Magnetic moments of Na8VP4 (Fd-3m)

The starting structure is that of Na8TiAs4 (Fd-3m), with Ti replaced by V, and As replaced by P.

Method
VASP relaxed the atoms and the lattice in PBE, with PBE PAW potentials (Na_pv, P, V_pv), a 520 eV cutoff, Gaussian smearing of 0.1 eV and 4×4×4 k-points along the computed cell's own vectors. The spins are collinear and spin–orbit coupling is left out, so no moment has an orbital part. An atom's moment is the part within a sphere round it, so the atoms' moments needn't add up to the cell's. In a test, such moments on V to Ni lay typically 0.2 to 0.4 μB from measured ordered moments. In a test, a search of spin orders like the one below ended with antiparallel spins for three in four known antiferromagnets, and with parallel ones for seven in eight ferromagnets.

Computing times, on virtual CPUs of a shared Intel Xeon server
Method | k-points | Work | Runs | Total CPU time
PBE (VASP) | 4×4×4 | 1 cell of 26 atoms, relaxed | 3 | 74 min
A total includes any relaxation, mostly from another method's geometry, and further runs for band edges, spin states, other properties or references, whose cells and meshes can differ.

The PBE formation energy is against the pure elements, each relaxed by the same method, and has no fitted corrections. In a test on known compounds, such values lay typically 0.05 eV per atom from measured enthalpies, and over 0.18 in one case of ten. It doesn't show whether the crystal is stable against other compounds.

Structure
The crystal is cubic (Fd-3m). Its 26-atom cell in POSCAR format:
Na8VP4
1.0
0 6.7071 6.7071
6.7071 0 6.7071
6.7071 6.7071 0
Na P V
16 8 2
Direct
0.125 0.125 0.625
0.125 0.625 0.125
0.625 0.125 0.125
0.125 0.125 0.125
0.5319 0.9681 0.9681
0.2819 0.7181 0.7181
0.9681 0.5319 0.9681
0.9681 0.9681 0.5319
0.5319 0.5319 0.9681
0.5319 0.9681 0.5319
0.9681 0.5319 0.5319
0.2819 0.7181 0.2819
0.7181 0.2819 0.7181
0.7181 0.7181 0.2819
0.2819 0.2819 0.7181
0.7181 0.2819 0.2819
0.3512 0.3512 0.9465
0.3512 0.9465 0.3512
0.8988 0.8988 0.3035
0.8988 0.3035 0.8988
0.3035 0.8988 0.8988
0.3512 0.3512 0.3512
0.9465 0.3512 0.3512
0.8988 0.8988 0.8988
0.25 0.25 0.25
0 0 0

Spin moments in μB, in the same order of atoms:
PBE: 0.00 0.00 0.00 0.00 0.01 0.01 0.01 0.01 0.01 0.01 0.01 0.01 0.01 0.01 0.01 0.01 −0.04 −0.04 −0.04 −0.04 −0.04 −0.04 −0.04 −0.04 0.91 0.91

Results
Property | Method and value
Net spin moment of the 26-atom cell | PBE gives 2.00 μB
Formation energy | PBE gives −0.415 eV/atom
Volume | PBE gives 23.21 Å³ per atom

In PBE the state given has parallel spins, and no gap or one of under 0.1 eV. Its spins started with sizes of 2.5 μB on V. The crystal was first relaxed from a start with parallel spins, and one other pattern of signs was then tried at that geometry. The first state is the one given. The other had antiparallel spins that cancel, and lay 103 meV per atom of V above it. An order that wasn't tried may lie lower. The relaxation kept the symmetry of the atoms and their starting spins. Any distortions of under 0.02 Å were then averaged out.